Relaxed structures: Sn2Ge5C

In Sn2Ge5C, every Sn atom was replaced by Si or Pb. Each began in the structure of Sn2Ge5C, and the atoms and the lattice relaxed within its symmetry.

Sn2Ge5C (P3m1), unstable to distortion according to a learned potential, relaxed in PBEsol (VASP):
{"group": "P3m1", "cell": {"a": 3.968, "c": 13.338}, "sites": [["C", "1b", "1/3", "2/3", 0.344], ["Ge", "1a", 0, 0, 0.0935], ["Ge", "1a", 0, 0, 0.3795], ["Ge", "1a", 0, 0, 0.9118], ["Ge", "1c", "2/3", "1/3", 0.6647], ["Ge", "1c", "2/3", "1/3", 0.8485], ["Sn", "1a", 0, 0, 0.5787], ["Sn", "1b", "1/3", "2/3", 0.1793]]}

Si2Ge5C (P3m1), relaxed in PBEsol (VASP):
{"group": "P3m1", "cell": {"a": 3.773, "c": 12.463}, "sites": [["C", "1b", "1/3", "2/3", 0.3381], ["Ge", "1a", 0, 0, 0.1118], ["Ge", "1a", 0, 0, 0.3841], ["Ge", "1a", 0, 0, 0.9176], ["Ge", "1c", "2/3", "1/3", 0.6452], ["Ge", "1c", "2/3", "1/3", 0.8416], ["Si", "1a", 0, 0, 0.5768], ["Si", "1b", "1/3", "2/3", 0.1848]]}

Pb2Ge5C (P3m1), held on the lattice of Sn2Ge5C, relaxed in PBEsol (VASP):
{"group": "P3m1", "cell": {"a": 3.968, "c": 13.339}, "sites": [["C", "1b", "1/3", "2/3", 0.3514], ["Ge", "1a", 0, 0, 0.0883], ["Ge", "1a", 0, 0, 0.3738], ["Ge", "1a", 0, 0, 0.9103], ["Ge", "1c", "2/3", "1/3", 0.6705], ["Ge", "1c", "2/3", "1/3", 0.8504], ["Pb", "1a", 0, 0, 0.5742], ["Pb", "1b", "1/3", "2/3", 0.1811]]}
